Relaxed structures: HAlO2

A uniaxial stress strained HAlO2 along [001]. Positive strain is tensile. Indices refer to the conventional cell of the ordered crystal (Pa-3). The atoms and the rest of the lattice relaxed, so that the only stress is the imposed one.

HAlO2 (Pa-3), relaxed in r2SCAN (our DFT code):
{"group": "Pa-3", "cell": {"a": 4.755}, "sites": [["Al", "4a", 0, 0, 0], ["H", "4b", 0, 0, 0.5], ["O", "8c", 0.1432, 0.6432, 0.8568]]}

HAlO2 (Pa-3), relaxed in SCAN (VASP):
{"group": "Pa-3", "cell": {"a": 4.744}, "sites": [["Al", "4a", 0, 0, 0], ["H", "4b", 0, 0, 0.5], ["O", "8c", 0.1435, 0.6435, 0.8565]]}

HAlO2 (Pa-3), +0.8% uniaxial strain along [001], relaxed in r2SCAN (our DFT code):
{"group": "Pbca", "cell": {"a": 4.748, "b": 4.748, "c": 4.794}, "sites": [["Al", "4a", 0, 0, 0], ["H", "4b", 0, 0, 0.5], ["O", "8c", 0.1429, 0.6438, 0.8574]]}

HAlO2 (Pa-3), +0.8% uniaxial strain along [001], relaxed in PBEsol (our DFT code):
{"group": "Pbca", "cell": {"a": 4.758, "b": 4.758, "c": 4.803}, "sites": [["Al", "4a", 0, 0, 0], ["H", "4b", 0, 0, 0.5], ["O", "8c", 0.1435, 0.6444, 0.8567]]}

HAlO2 (Pa-3), +0.8% uniaxial strain along [001], relaxed in SCAN (VASP):
{"group": "Pbca", "cell": {"a": 4.736, "b": 4.737, "c": 4.782}, "sites": [["Al", "4a", 0, 0, 0], ["H", "4b", 0, 0, 0.5], ["O", "8c", 0.1432, 0.644, 0.857]]}

HAlO2 (Pa-3), +1.6% uniaxial strain along [001], relaxed in r2SCAN (our DFT code):
{"group": "Pbca", "cell": {"a": 4.74, "b": 4.742, "c": 4.832}, "sites": [["Al", "4a", 0, 0, 0], ["H", "4b", 0, 0, 0.5], ["O", "8c", 0.1427, 0.6444, 0.8581]]}

HAlO2 (Pa-3), +1.6% uniaxial strain along [001], relaxed in PBEsol (our DFT code):
{"group": "Pbca", "cell": {"a": 4.75, "b": 4.752, "c": 4.841}, "sites": [["Al", "4a", 0, 0, 0], ["H", "4b", 0, 0, 0.5], ["O", "8c", 0.1432, 0.6449, 0.8573]]}

HAlO2 (Pa-3), +1.6% uniaxial strain along [001], relaxed in SCAN (VASP):
{"group": "Pbca", "cell": {"a": 4.729, "b": 4.731, "c": 4.82}, "sites": [["Al", "4a", 0, 0, 0], ["H", "4b", 0, 0, 0.5], ["O", "8c", 0.1429, 0.6446, 0.8577]]}

HAlO2 (Pa-3), +2.4% uniaxial strain along [001], relaxed in r2SCAN (our DFT code):
{"group": "Pbca", "cell": {"a": 4.732, "b": 4.737, "c": 4.87}, "sites": [["Al", "4a", 0, 0, 0], ["H", "4b", 0, 0, 0.5], ["O", "8c", 0.1425, 0.645, 0.8589]]}

HAlO2 (Pa-3), +2.4% uniaxial strain along [001], relaxed in PBEsol (our DFT code):
{"group": "Pbca", "cell": {"a": 4.742, "b": 4.746, "c": 4.88}, "sites": [["Al", "4a", 0, 0, 0], ["H", "4b", 0, 0, 0.5], ["O", "8c", 0.143, 0.6454, 0.858]]}

HAlO2 (Pa-3), +2.4% uniaxial strain along [001], relaxed in SCAN (VASP):
{"group": "Pbca", "cell": {"a": 4.721, "b": 4.726, "c": 4.857}, "sites": [["Al", "4a", 0, 0, 0], ["H", "4b", 0, 0, 0.5], ["O", "8c", 0.1427, 0.6452, 0.8585]]}

HAlO2 (Pa-3), +2.4% uniaxial strain along [001], other dimensions held, relaxed in r2SCAN (our DFT code):
{"group": "Pbca", "cell": {"a": 4.755, "b": 4.755, "c": 4.87}, "sites": [["Al", "4a", 0, 0, 0], ["H", "4b", 0, 0, 0.5], ["O", "8c", 0.1423, 0.6445, 0.859]]}

HAlO2 (Pa-3), +2.4% uniaxial strain along [001], other dimensions held, relaxed in PBEsol (our DFT code):
{"group": "Pbca", "cell": {"a": 4.765, "b": 4.765, "c": 4.88}, "sites": [["Al", "4a", 0, 0, 0], ["H", "4b", 0, 0, 0.5], ["O", "8c", 0.1429, 0.645, 0.8581]]}

HAlO2 (Pa-3), +2.4% uniaxial strain along [001], other dimensions held, relaxed in SCAN (VASP):
{"group": "Pbca", "cell": {"a": 4.744, "b": 4.744, "c": 4.857}, "sites": [["Al", "4a", 0, 0, 0], ["H", "4b", 0, 0, 0.5], ["O", "8c", 0.1426, 0.6448, 0.8585]]}
